Relaxed structures: PtNi3GeSi3

In PtNi3GeSi3, one Ge atom in 4 was replaced by Al, As or Sb. All runs used one cell of 32 atoms, in which the atoms and the lattice relaxed.

PtNi3GeSi3 (R3), relaxed in HSEsol:
{"group": "R3", "cell": {"a": 6.454, "c": 8.033}, "sites": [["Ge", "3a", 0, 0, 0.668], ["Ni", "9b", 0.0954, 0.6922, 0.556], ["Pt", "3a", 0, 0, 0.3506], ["Si", "9b", 0.0271, 0.2597, 0.1044]]}

Al substituting for Ge in PtNi3GeSi3 (R3), 1 in 4, relaxed in r2SCAN:
{"group": "R3", "cell": {"a": 12.969, "c": 8.125}, "sites": [["Al", "3a", 0, 0, 0.6609], ["Ge", "9b", 0.0012, 0.5012, 0.6664], ["Ni", "9b", 0.0174, 0.6332, 0.8924], ["Ni", "9b", 0.0174, 0.131, 0.8894], ["Ni", "9b", 0.0343, 0.2167, 0.2241], ["Ni", "9b", 0.1803, 0.4638, 0.2216], ["Pt", "3a", 0, 0, 0.3483], ["Pt", "9b", 0.1662, 0.8322, 0.6788], ["Si", "9b", 0.0486, 0.8478, 0.4425], ["Si", "9b", 0.0513, 0.3486, 0.4385], ["Si", "9b", 0.1307, 0.1166, 0.1066], ["Si", "9b", 0.1564, 0.7032, 0.4365]]}

Al substituting for Ge in PtNi3GeSi3 (R3), 1 in 4, relaxed in PBEsol:
{"group": "R3", "cell": {"a": 12.957, "c": 8.122}, "sites": [["Al", "3a", 0, 0, 0.6617], ["Ge", "9b", 0.0012, 0.5012, 0.6662], ["Ni", "9b", 0.0174, 0.6336, 0.8923], ["Ni", "9b", 0.0177, 0.1314, 0.8899], ["Ni", "9b", 0.0336, 0.2164, 0.2244], ["Ni", "9b", 0.181, 0.4644, 0.2218], ["Pt", "3a", 0, 0, 0.3484], ["Pt", "9b", 0.1663, 0.8322, 0.677], ["Si", "9b", 0.0485, 0.8479, 0.4419], ["Si", "9b", 0.0507, 0.349, 0.4387], ["Si", "9b", 0.1316, 0.117, 0.1074], ["Si", "9b", 0.1559, 0.7023, 0.4371]]}

Al substituting for Ge in PtNi3GeSi3 (R3), 1 in 4, relaxed in HSEsol:
{"group": "R3", "cell": {"a": 12.893, "c": 8.009}, "sites": [["Al", "3a", 0, 0, 0.664], ["Ge", "9b", 0.0009, 0.5011, 0.6678], ["Ni", "9b", 0.0149, 0.6338, 0.8902], ["Ni", "9b", 0.0152, 0.1314, 0.8899], ["Ni", "9b", 0.0346, 0.2139, 0.2217], ["Ni", "9b", 0.1793, 0.4636, 0.2211], ["Pt", "3a", 0, 0, 0.3512], ["Pt", "9b", 0.001, 0.5005, 0.3498], ["Si", "9b", 0.0482, 0.8472, 0.4409], ["Si", "9b", 0.0513, 0.3472, 0.437], ["Si", "9b", 0.1312, 0.1167, 0.1057], ["Si", "9b", 0.1559, 0.7037, 0.4375]]}

Al substituting for Ge in PtNi3GeSi3 (R3), 1 in 4, relaxed in HSE06:
{"group": "R3", "cell": {"a": 12.982, "c": 8.071}, "sites": [["Al", "3a", 0, 0, 0.6634], ["Ge", "9b", 0.0012, 0.5011, 0.6673], ["Ni", "9b", 0.0145, 0.6333, 0.8905], ["Ni", "9b", 0.0149, 0.1308, 0.8895], ["Ni", "9b", 0.035, 0.2134, 0.2225], ["Ni", "9b", 0.1787, 0.4633, 0.2213], ["Pt", "3a", 0, 0, 0.3522], ["Pt", "9b", 0.0006, 0.5004, 0.3498], ["Si", "9b", 0.0482, 0.847, 0.441], ["Si", "9b", 0.0517, 0.3475, 0.4368], ["Si", "9b", 0.1309, 0.1164, 0.1056], ["Si", "9b", 0.156, 0.7036, 0.4371]]}

As substituting for Ge in PtNi3GeSi3 (R3), 1 in 4, relaxed in r2SCAN:
{"group": "R3", "cell": {"a": 12.942, "c": 8.282}, "sites": [["As", "3a", 0, 0, 0.6722], ["Ge", "9b", 0.1653, 0.3338, 0.9985], ["Ni", "9b", 0.0093, 0.132, 0.8958], ["Ni", "9b", 0.019, 0.6318, 0.8903], ["Ni", "9b", 0.0365, 0.2225, 0.228], ["Ni", "9b", 0.1811, 0.4647, 0.2225], ["Pt", "3a", 0, 0, 0.3198], ["Pt", "9b", 0.0052, 0.5065, 0.347], ["Si", "9b", 0.047, 0.8493, 0.4391], ["Si", "9b", 0.05, 0.3489, 0.4427], ["Si", "9b", 0.1326, 0.1213, 0.1013], ["Si", "9b", 0.151, 0.7085, 0.4373]]}

As substituting for Ge in PtNi3GeSi3 (R3), 1 in 4, relaxed in PBEsol:
{"group": "R3", "cell": {"a": 12.9, "c": 8.298}, "sites": [["As", "3a", 0, 0, 0.6694], ["Ge", "9b", 0.167, 0.3345, 0.9978], ["Ni", "9b", 0.0156, 0.1336, 0.8964], ["Ni", "9b", 0.0172, 0.6315, 0.8925], ["Ni", "9b", 0.0358, 0.2206, 0.2252], ["Ni", "9b", 0.1822, 0.464, 0.2248], ["Pt", "3a", 0, 0, 0.3237], ["Pt", "9b", 0.0035, 0.5032, 0.3417], ["Si", "9b", 0.0476, 0.8497, 0.4387], ["Si", "9b", 0.0491, 0.348, 0.4405], ["Si", "9b", 0.1343, 0.1201, 0.1039], ["Si", "9b", 0.1517, 0.704, 0.4409]]}

As substituting for Ge in PtNi3GeSi3 (R3), 1 in 4, relaxed in HSEsol:
{"group": "R3", "cell": {"a": 12.911, "c": 8.092}, "sites": [["As", "3a", 0, 0, 0.6797], ["Ge", "9b", 0.1656, 0.335, 0.9998], ["Ni", "9b", 0.0038, 0.1354, 0.8955], ["Ni", "9b", 0.0189, 0.6322, 0.8891], ["Ni", "9b", 0.0374, 0.2208, 0.2258], ["Ni", "9b", 0.1794, 0.4666, 0.2199], ["Pt", "3a", 0, 0, 0.3265], ["Pt", "9b", 0.0063, 0.5087, 0.3526], ["Si", "9b", 0.0461, 0.8486, 0.4399], ["Si", "9b", 0.0482, 0.3476, 0.4411], ["Si", "9b", 0.1306, 0.1207, 0.0995], ["Si", "9b", 0.151, 0.7104, 0.4346]]}

Sb substituting for Ge in PtNi3GeSi3 (R3), 1 in 4, relaxed in r2SCAN:
{"group": "R3", "cell": {"a": 13.635, "c": 7.873}, "sites": [["Ge", "9b", 0.1679, 0.3474, 0.9934], ["Ni", "9b", 0.0189, 0.7389, 0.2263], ["Ni", "9b", 0.068, 0.2603, 0.2402], ["Ni", "9b", 0.1754, 0.4784, 0.203], ["Ni", "9b", 0.1767, 0.4894, 0.6037], ["Pt", "3a", 0, 0, 0.3323], ["Pt", "9b", 0.0345, 0.5542, 0.3505], ["Sb", "3a", 0, 0, 0.773], ["Si", "9b", 0.0156, 0.8904, 0.092], ["Si", "9b", 0.017, 0.3696, 0.3971], ["Si", "9b", 0.0319, 0.8547, 0.4464], ["Si", "9b", 0.1571, 0.7569, 0.4123]]}

Sb substituting for Ge in PtNi3GeSi3 (R3), 1 in 4, relaxed in PBEsol:
{"group": "R3", "cell": {"a": 13.557, "c": 7.838}, "sites": [["Ge", "9b", 0.1705, 0.349, 0.9967], ["Ni", "9b", 0.0202, 0.7358, 0.2263], ["Ni", "9b", 0.067, 0.2554, 0.2412], ["Ni", "9b", 0.1727, 0.49, 0.5979], ["Ni", "9b", 0.1759, 0.4792, 0.2085], ["Pt", "3a", 0, 0, 0.3247], ["Pt", "9b", 0.0338, 0.5512, 0.3534], ["Sb", "3a", 0, 0, 0.7556], ["Si", "9b", 0.0107, 0.8854, 0.0845], ["Si", "9b", 0.0154, 0.3162, 0.7342], ["Si", "9b", 0.0315, 0.8543, 0.4475], ["Si", "9b", 0.1562, 0.754, 0.4164]]}

Sb substituting for Ge in PtNi3GeSi3 (R3), 1 in 4, relaxed in HSEsol:
{"group": "R3", "cell": {"a": 13.424, "c": 7.802}, "sites": [["Ge", "9b", 0.1698, 0.3461, 0.9985], ["Ni", "9b", 0.0205, 0.7347, 0.228], ["Ni", "9b", 0.0642, 0.2506, 0.2383], ["Ni", "9b", 0.1733, 0.4906, 0.593], ["Ni", "9b", 0.1764, 0.4768, 0.208], ["Pt", "3a", 0, 0, 0.3223], ["Pt", "9b", 0.0317, 0.5479, 0.3552], ["Sb", "3a", 0, 0, 0.7626], ["Si", "9b", 0.0086, 0.8836, 0.0845], ["Si", "9b", 0.0125, 0.3164, 0.7333], ["Si", "9b", 0.0325, 0.8542, 0.4491], ["Si", "9b", 0.1546, 0.752, 0.4171]]}

Sb substituting for Ge in PtNi3GeSi3 (R3), 1 in 4, relaxed in HSE06:
{"group": "R3", "cell": {"a": 13.573, "c": 7.844}, "sites": [["Ge", "9b", 0.1693, 0.3474, 0.9972], ["Ni", "9b", 0.0204, 0.7364, 0.228], ["Ni", "9b", 0.0644, 0.2535, 0.2376], ["Ni", "9b", 0.1753, 0.4901, 0.5949], ["Ni", "9b", 0.1782, 0.478, 0.2087], ["Pt", "3a", 0, 0, 0.3251], ["Pt", "9b", 0.0331, 0.5499, 0.3546], ["Sb", "3a", 0, 0, 0.7641], ["Si", "9b", 0.0115, 0.8865, 0.0862], ["Si", "9b", 0.0152, 0.3165, 0.7304], ["Si", "9b", 0.0334, 0.8551, 0.4483], ["Si", "9b", 0.1542, 0.7524, 0.4176]]}
